Relaxed structures: LaPt2Zn2

One point defect at a time was put into LaPt2Zn2: La vacancy; Pt vacancy; Zn interstitial. The perfect cell has 30 atoms. Its lattice was held, and the atoms relaxed.

LaPt2Zn2 (P4/mmm), relaxed in r2SCAN:
{"group": "P4/mmm", "cell": {"a": 4.158, "c": 5.667}, "sites": [["La", "1a", 0, 0, 0], ["Pt", "2h", 0.5, 0.5, 0.2368], ["Zn", "2e", 0, 0.5, 0.5]]}

A neutral La vacancy in LaPt2Zn2 (P4/mmm), 30-atom cell, relaxed in r2SCAN:
{"group": "C2/m", "cell": {"a": 14.057, "b": 8.316, "c": 12.072, "beta": 123.58}, "sites": [["La", "2b", 0, 0.5, 0], ["La", "4i", 0.1642, 0, 0.6631], ["La", "4i", 0.1684, 0.5, 0.6713], ["Pt", "8j", 0.0374, 0.2483, 0.4179], ["Pt", "8j", 0.1327, 0.2559, 0.2483], ["Pt", "8j", 0.2131, 0.2608, 0.0939], ["Zn", "4f", 0.25, 0.25, 0.5], ["Zn", "4i", 0.0812, 0, 0.3231], ["Zn", "4i", 0.0826, 0.5, 0.3332], ["Zn", "4i", 0.2393, 0, 0], ["Zn", "8j", 0.0798, 0.2428, 0.8395]]}

A neutral La vacancy in LaPt2Zn2 (P4/mmm), 30-atom cell, relaxed in PBEsol:
{"group": "C2/m", "cell": {"a": 13.95, "b": 8.249, "c": 11.983, "beta": 123.62}, "sites": [["La", "2b", 0, 0.5, 0], ["La", "4i", 0.1642, 0, 0.6632], ["La", "4i", 0.168, 0.5, 0.6706], ["Pt", "8j", 0.037, 0.248, 0.4184], ["Pt", "8j", 0.133, 0.2559, 0.2476], ["Pt", "8j", 0.213, 0.2617, 0.0945], ["Zn", "4f", 0.25, 0.25, 0.5], ["Zn", "4i", 0.0823, 0, 0.3241], ["Zn", "4i", 0.0825, 0.5, 0.3334], ["Zn", "4i", 0.2399, 0, 0.0017], ["Zn", "8j", 0.0797, 0.2443, 0.8395]]}

A neutral Pt vacancy in LaPt2Zn2 (P4/mmm), 30-atom cell, relaxed in r2SCAN:
29
Lattice="-4.1582 4.1582 5.6665 -4.1582 -4.1582 5.6665 8.3164 -4.1582 5.6665" pbc="T T T"
Zn -0.029 -2.079 2.839
Zn 4.16 -2.079 2.841
Zn -2.077 -0.022 2.838
Pt 2.068 -2.079 4.337
Pt -2.091 2.079 4.335
Pt -2.072 -2.079 4.389
La -0.018 -4.147 5.666
La 4.156 -4.143 5.661
La -4.143 0.005 5.657
La -0.018 -0.011 5.666
Pt 1.994 -2.079 7.03
Pt -2.083 2.079 7.058
Zn 4.171 -2.079 8.428
Zn 4.189 -6.237 8.51
Zn 2.075 -4.167 8.498
Zn -2.079 -4.095 8.477
Zn -4.079 -2.079 8.493
Zn -0.093 -2.079 8.497
Zn -2.079 -0.063 8.477
Zn -6.235 0.022 8.505
Zn 2.075 0.009 8.498
Pt 2.105 -2.079 9.95
Pt 2.086 -6.237 10.009
Pt -2.097 -2.079 10.009
La -0.002 -4.174 11.327
La -8.301 -0.005 11.323
Pt 2.076 -2.079 12.607
Pt 2.17 -6.237 12.705
Pt -2.066 -2.079 12.694

A neutral Pt vacancy in LaPt2Zn2 (P4/mmm), 30-atom cell, relaxed in PBEsol:
29
Lattice="-4.1245 4.1245 5.6252 -4.1245 -4.1245 5.6252 8.2489 -4.1245 5.6252" pbc="T T T"
Zn -0.041 -2.062 2.826
Zn 4.126 -2.062 2.82
Zn -2.057 -0.032 2.827
Pt 2.047 -2.062 4.299
Pt -2.058 2.062 4.305
Pt -2.055 -2.062 4.42
La 4.121 -4.106 5.618
La -4.116 0.013 5.614
La -0.009 -0.002 5.618
La -4.116 4.111 5.614
Pt 1.983 -2.062 6.961
Pt -2.073 2.062 6.991
Zn 2.055 -4.132 8.437
Zn -2.061 -4.048 8.396
Zn -4.024 -2.062 8.406
Zn -0.113 -2.062 8.402
Zn 4.134 -2.062 8.378
Zn -2.061 -0.077 8.396
Zn 2.055 0.007 8.437
Zn 4.169 -6.187 8.463
Zn -6.182 0.032 8.452
Pt 2.064 -2.062 9.88
Pt 2.073 -6.187 9.95
Pt -2.076 -2.062 9.965
La -0.003 -4.143 11.243
La -4.134 0.002 11.243
Pt 2.058 -2.062 12.505
Pt 2.146 -6.187 12.609
Pt -2.039 -2.062 12.605

A neutral Zn interstitial in LaPt2Zn2 (P4/mmm), 30-atom cell, relaxed in r2SCAN:
{"group": "C2/m", "cell": {"a": 14.057, "b": 8.316, "c": 12.072, "beta": 123.58}, "sites": [["La", "4i", 0.0816, 0, 0.8303], ["La", "4i", 0.0823, 0.5, 0.844], ["La", "4i", 0.2412, 0, 0.5009], ["Pt", "8j", 0.0431, 0.2663, 0.4152], ["Pt", "8j", 0.1175, 0.2505, 0.2523], ["Pt", "8j", 0.2065, 0.2494, 0.0739], ["Zn", "2c", 0, 0, 0.5], ["Zn", "4g", 0, 0.2388, 0], ["Zn", "4i", 0.0965, 0.5, 0.5963], ["Zn", "4i", 0.1732, 0.5, 0.1736], ["Zn", "4i", 0.1833, 0, 0.1845], ["Zn", "8j", 0.1702, 0.2186, 0.6713]]}

A neutral Zn interstitial in LaPt2Zn2 (P4/mmm), 30-atom cell, relaxed in PBEsol:
{"group": "C2/m", "cell": {"a": 13.95, "b": 8.249, "c": 11.983, "beta": 123.62}, "sites": [["La", "4i", 0.0816, 0, 0.8302], ["La", "4i", 0.0824, 0.5, 0.845], ["La", "4i", 0.2407, 0, 0.5007], ["Pt", "8j", 0.0432, 0.2687, 0.4151], ["Pt", "8j", 0.118, 0.2502, 0.2538], ["Pt", "8j", 0.2075, 0.2485, 0.0743], ["Zn", "2c", 0, 0, 0.5], ["Zn", "4g", 0, 0.2372, 0], ["Zn", "4i", 0.0981, 0.5, 0.5984], ["Zn", "4i", 0.1695, 0.5, 0.17], ["Zn", "4i", 0.1822, 0, 0.1838], ["Zn", "8j", 0.1697, 0.2135, 0.6709]]}
